Relaxed structures: Sr2OTe

Films of Sr2OTe were cut with (010), (100) or (110) faces. Each has the bulk's composition, and bare surfaces. Indices refer to the conventional cell of the ordered crystal (Cmcm). The in-plane lattice was held at the bulk's, and all atoms relaxed.

Sr2OTe (Cmcm), relaxed in HSE06:
{"group": "Cmcm", "cell": {"a": 4.256, "b": 14.787, "c": 7.234}, "sites": [["O", "4c", 0, 0.1063, 0.25], ["Sr", "4a", 0, 0, 0], ["Sr", "4c", 0, 0.3147, 0.75], ["Te", "4c", 0, 0.3694, 0.25]]}

Sr2OTe (Cmcm), relaxed in PBEsol:
{"group": "Cmcm", "cell": {"a": 4.224, "b": 14.616, "c": 7.14}, "sites": [["O", "4c", 0, 0.1081, 0.25], ["Sr", "4a", 0, 0, 0], ["Sr", "4c", 0, 0.3129, 0.75], ["Te", "4c", 0, 0.3701, 0.25]]}

Sr2OTe (Cmcm), relaxed in r2SCAN:
{"group": "Cmcm", "cell": {"a": 4.276, "b": 14.78, "c": 7.22}, "sites": [["O", "4c", 0, 0.1072, 0.25], ["Sr", "4a", 0, 0, 0], ["Sr", "4c", 0, 0.3139, 0.75], ["Te", "4c", 0, 0.3698, 0.25]]}

The (010) surface of Sr2OTe (Cmcm), 14.6 Å film, relaxed in HSE06:
16
Lattice="7.2344 0 0 0 4.2562 0 0 0 25.7782" pbc="T T F"
Sr 1.809 0 6.682
Te 5.426 0 7.283
O 1.809 2.128 7.613
Sr 3.674 2.128 9.21
Sr 7.178 2.128 9.21
O 5.426 2.128 10.831
Te 1.809 0 11.078
Sr 5.426 0 11.976
Sr 1.809 2.128 13.802
Te 5.426 2.128 14.701
O 1.809 0 14.947
Sr 0.057 0 16.568
Sr 3.561 0 16.568
O 5.426 0 18.166
Te 1.809 2.128 18.495
Sr 5.426 2.128 19.096

The (010) surface of Sr2OTe (Cmcm), 14.6 Å film, relaxed in PBEsol:
16
Lattice="7.1396 0 0 0 4.2241 0 0 0 25.7782" pbc="T T F"
Sr 1.785 0 6.722
Te 5.355 0 7.344
O 1.785 2.112 7.656
Sr 3.623 2.112 9.253
Sr 7.086 2.112 9.253
O 5.355 2.112 10.879
Te 1.785 0 11.09
Sr 5.355 0 12.013
Sr 1.785 2.112 13.765
Te 5.355 2.112 14.688
O 1.785 0 14.9
Sr 0.053 0 16.525
Sr 3.516 0 16.525
O 5.355 0 18.122
Te 1.785 2.112 18.434
Sr 5.355 2.112 19.056

The (010) surface of Sr2OTe (Cmcm), 14.6 Å film, relaxed in r2SCAN:
16
Lattice="7.2203 0 0 0 4.2761 0 0 0 25.7782" pbc="T T F"
Sr 1.805 0 6.672
Te 5.415 0 7.29
O 1.805 2.138 7.607
Sr 3.664 2.138 9.211
Sr 7.166 2.138 9.211
O 5.415 2.138 10.842
Te 1.805 0 11.075
Sr 5.415 0 11.987
Sr 1.805 2.138 13.791
Te 5.415 2.138 14.703
O 1.805 0 14.936
Sr 0.054 0 16.567
Sr 3.556 0 16.567
O 5.415 0 18.171
Te 1.805 2.138 18.488
Sr 5.415 2.138 19.106

The (100) surface of Sr2OTe (Cmcm), 10.6 Å film, relaxed in HSE06:
40
Lattice="7.2344 0 0 0 14.7868 0 0 0 21.448" pbc="T T F"
Te 1.809 1.785 6.33
Te 5.426 13.002 6.33
Sr 5.426 2.433 6.616
Sr 0 7.393 6.607
Sr 3.617 7.393 6.607
Sr 1.809 12.354 6.616
O 1.809 6.079 6.937
O 5.426 8.708 6.937
Te 5.426 5.288 8.446
Te 1.809 9.499 8.446
Sr 0 0 8.572
Sr 3.617 0 8.572
Sr 1.809 4.536 8.61
Sr 5.426 10.251 8.61
O 5.426 1.564 8.658
O 1.809 13.223 8.658
Te 1.809 1.869 10.724
Sr 5.426 2.735 10.724
O 1.809 5.849 10.724
Sr 0 7.393 10.724
Sr 3.617 7.393 10.724
O 5.426 8.938 10.724
Sr 1.809 12.052 10.724
Te 5.426 12.918 10.724
O 5.426 1.564 12.79
Sr 1.809 4.536 12.838
Sr 5.426 10.251 12.838
O 1.809 13.223 12.79
Sr 0 0 12.876
Sr 3.617 0 12.876
Te 5.426 5.288 13.002
Te 1.809 9.499 13.002
O 1.809 6.079 14.511
O 5.426 8.708 14.511
Sr 5.426 2.433 14.832
Sr 0 7.393 14.841
Sr 3.617 7.393 14.841
Sr 1.809 12.354 14.832
Te 1.809 1.785 15.118
Te 5.426 13.002 15.118

The (100) surface of Sr2OTe (Cmcm), 10.6 Å film, relaxed in PBEsol:
40
Lattice="7.1396 0 0 0 14.6155 0 0 0 21.448" pbc="T T F"
Te 1.785 1.747 6.366
Te 5.355 12.869 6.366
Sr 5.355 2.416 6.626
Sr 0 7.308 6.628
Sr 3.57 7.308 6.628
Sr 1.785 12.2 6.626
O 1.785 5.969 6.948
O 5.355 8.646 6.948
Te 5.355 5.248 8.472
Te 1.785 9.367 8.472
Sr 0 0 8.589
Sr 3.57 0 8.589
Sr 1.785 4.452 8.63
Sr 5.355 10.163 8.63
O 5.355 1.575 8.669
O 1.785 13.04 8.669
Te 1.785 1.829 10.724
Sr 5.355 2.73 10.724
O 1.785 5.747 10.724
Sr 0 7.308 10.724
Sr 3.57 7.308 10.724
O 5.355 8.868 10.724
Sr 1.785 11.885 10.724
Te 5.355 12.787 10.724
O 5.355 1.575 12.779
Sr 1.785 4.452 12.818
Sr 5.355 10.163 12.818
O 1.785 13.04 12.779
Sr 0 0 12.859
Sr 3.57 0 12.859
Te 5.355 5.248 12.976
Te 1.785 9.367 12.976
O 1.785 5.969 14.5
O 5.355 8.646 14.5
Sr 5.355 2.416 14.822
Sr 0 7.308 14.82
Sr 3.57 7.308 14.82
Sr 1.785 12.2 14.822
Te 1.785 1.747 15.082
Te 5.355 12.869 15.082

The (100) surface of Sr2OTe (Cmcm), 10.6 Å film, relaxed in r2SCAN:
40
Lattice="7.2203 0 0 0 14.7802 0 0 0 21.448" pbc="T T F"
Te 1.805 1.78 6.316
Te 5.415 13 6.316
Sr 5.415 2.433 6.59
Sr 0 7.39 6.59
Sr 3.61 7.39 6.59
Sr 1.805 12.347 6.59
O 1.805 6.054 6.916
O 5.415 8.726 6.916
Te 5.415 5.293 8.444
Te 1.805 9.487 8.444
Sr 0 0 8.564
Sr 3.61 0 8.564
O 5.415 1.574 8.648
Sr 1.805 4.518 8.605
Sr 5.415 10.263 8.605
O 1.805 13.207 8.648
Te 1.805 1.858 10.724
Sr 5.415 2.742 10.724
O 1.805 5.83 10.724
Sr 0 7.39 10.724
Sr 3.61 7.39 10.724
O 5.415 8.951 10.724
Sr 1.805 12.038 10.724
Te 5.415 12.922 10.724
O 5.415 1.574 12.8
Sr 1.805 4.518 12.843
Sr 5.415 10.263 12.843
O 1.805 13.207 12.8
Sr 0 0 12.884
Sr 3.61 0 12.884
Te 5.415 5.293 13.004
Te 1.805 9.487 13.004
O 1.805 6.054 14.532
O 5.415 8.726 14.532
Sr 5.415 2.433 14.858
Sr 0 7.39 14.858
Sr 3.61 7.39 14.858
Sr 1.805 12.347 14.858
Te 1.805 1.78 15.132
Te 5.415 13 15.132

The (110) surface of Sr2OTe (Cmcm), 12.2 Å film, relaxed in HSE06:
24
Lattice="7.2344 0 0 0 7.6936 0 0 0 24.1198" pbc="T T F"
Te 1.809 1.32 6.39
Sr 5.426 1.989 6.928
Sr 0.112 6.577 7.963
Sr 3.505 6.577 7.963
O 1.809 5.126 8.153
O 5.426 0.308 8.374
Sr 1.809 3.217 9.318
Te 5.426 4.12 9.305
Te 1.809 0.107 10.673
Sr 5.426 0.841 10.791
O 1.809 3.817 11.725
Sr 0 5.321 12.06
Sr 3.617 5.321 12.06
O 5.426 6.826 12.395
Sr 1.809 2.108 13.328
Te 5.426 2.843 13.447
Te 1.809 6.522 14.815
Sr 5.426 7.426 14.802
O 1.809 2.641 15.745
O 5.426 5.516 15.966
Sr 3.729 4.066 16.157
Sr 7.123 4.066 16.157
Sr 1.809 0.96 17.192
Te 5.426 1.629 17.73

The (110) surface of Sr2OTe (Cmcm), 12.2 Å film, relaxed in PBEsol:
24
Lattice="7.1396 0 0 0 7.6068 0 0 0 24.1198" pbc="T T F"
Te 1.785 1.322 6.444
Sr 5.355 2.014 6.963
Sr 0.102 6.514 7.988
Sr 3.467 6.514 7.988
O 1.785 5.053 8.149
O 5.355 0.35 8.414
Sr 1.785 3.164 9.335
Te 5.355 4.093 9.354
Te 1.785 0.087 10.665
Sr 5.355 0.867 10.804
O 1.785 3.746 11.715
Sr 0 5.261 12.06
Sr 3.57 5.261 12.06
O 5.355 6.777 12.405
Sr 1.785 2.049 13.316
Te 5.355 2.829 13.455
Te 1.785 6.429 14.766
Sr 5.355 7.359 14.785
O 1.785 2.566 15.706
O 5.355 5.469 15.971
Sr 3.672 4.008 16.131
Sr 7.037 4.008 16.131
Sr 1.785 0.901 17.157
Te 5.355 1.594 17.676

The (110) surface of Sr2OTe (Cmcm), 12.2 Å film, relaxed in r2SCAN:
24
Lattice="7.2203 0 0 0 7.6932 0 0 0 24.1198" pbc="T T F"
Te 1.805 1.332 6.371
Sr 5.415 2.01 6.902
Sr 0.108 6.583 7.946
Sr 3.502 6.583 7.946
O 1.805 5.119 8.124
O 5.415 0.33 8.367
Sr 1.805 3.209 9.307
Te 5.415 4.129 9.306
Te 1.805 0.101 10.659
Sr 5.415 0.857 10.786
O 1.805 3.804 11.717
Sr 0 5.321 12.06
Sr 3.61 5.321 12.06
O 5.415 6.838 12.403
Sr 1.805 2.091 13.334
Te 5.415 2.848 13.461
Te 1.805 6.513 14.814
Sr 5.415 7.433 14.813
O 1.805 2.619 15.753
O 5.415 5.523 15.996
Sr 3.718 4.059 16.174
Sr 7.112 4.059 16.174
Sr 1.805 0.938 17.218
Te 5.415 1.617 17.749
